Relaxed structures: ZrSnS2Se2

In a sheet of ZrSnS2Se2, a fraction x of the Se atoms was replaced by Te. Every composition used one cell of 12 atoms with 4 of these sites, and the atoms and the in-plane lattice relaxed.

A sheet of ZrSnS2Se2, relaxed in PBEsol (GPAW):
12
Lattice="0 -7.3342 0 6.5384 3.6671 0 0 0 16.0833" pbc="T T F"
S 5.389 -1.834 6.494
S 5.389 1.834 6.494
S 2.28 -3.667 6.593
S 2.28 0 6.593
Zr 0.02 -3.667 7.706
Zr 0.02 0 7.706
Sn 3.204 -5.501 8.183
Sn 3.204 -1.834 8.183
Se 0.93 -5.501 9.542
Se 0.93 -1.834 9.542
Se 4.523 -3.667 9.591
Se 4.523 0 9.591

A sheet of Zr2Sn2S4TeSe3, relaxed in PBEsol (GPAW):
12
Lattice="0 -7.3302 0 6.6364 3.6651 0 0 0 16.1684" pbc="T T F"
S 5.432 -1.815 6.546
S 5.432 1.815 6.546
S 2.318 -3.665 6.598
S 2.251 0 6.637
Zr 0.066 -3.665 7.684
Zr 6.625 -3.665 7.729
Sn 3.243 -5.487 8.194
Sn 3.243 -1.843 8.194
Se 0.938 -5.486 9.54
Se 0.938 -1.844 9.54
Se 4.636 -3.665 9.634
Te 4.695 0 9.868

A sheet of ZrSnS2TeSe, relaxed in PBEsol (GPAW):
12
Lattice="-0.0974 -7.4558 0 6.6827 3.8145 0 0 0 16.2023" pbc="T T F"
S 5.433 1.913 6.505
S 2.261 -3.679 6.618
S 5.42 -1.753 6.563
S 2.221 0.05 6.688
Zr 0.012 -3.702 7.644
Zr 6.626 3.771 7.69
Sn 3.208 -5.509 8.17
Sn 3.256 -1.811 8.23
Se 0.922 -1.881 9.504
Se 4.605 -3.706 9.615
Te 0.778 -5.599 9.8
Te 4.769 0.058 9.88

A sheet of Zr2Sn2S4Te3Se, relaxed in PBEsol (GPAW):
12
Lattice="0 -7.4474 0 6.7416 3.7237 0 0 0 16.2362" pbc="T T F"
S 5.494 1.862 6.543
S 2.289 -3.708 6.635
S 5.517 -1.862 6.612
S 2.289 -0.016 6.635
Zr 0.023 -3.692 7.664
Zr 0.023 -0.031 7.664
Sn 3.298 -5.586 8.122
Sn 3.297 -1.862 8.232
Se 0.946 -1.862 9.506
Te 0.917 -5.586 9.766
Te 4.808 -3.775 9.865
Te 4.808 0.051 9.865

A sheet of ZrSnS2Te2, relaxed in PBEsol (GPAW):
12
Lattice="0 -7.5084 0 6.7994 3.7542 0 0 0 16.2701" pbc="T T F"
S 5.548 -1.877 6.563
S 5.548 1.877 6.563
S 2.278 -3.754 6.673
S 2.278 0 6.673
Zr 6.793 -3.754 7.633
Zr 6.793 0 7.633
Sn 3.357 -5.631 8.183
Sn 3.357 -1.877 8.183
Te 0.93 -5.631 9.745
Te 0.93 -1.877 9.745
Te 4.892 -3.754 9.858
Te 4.892 0 9.858
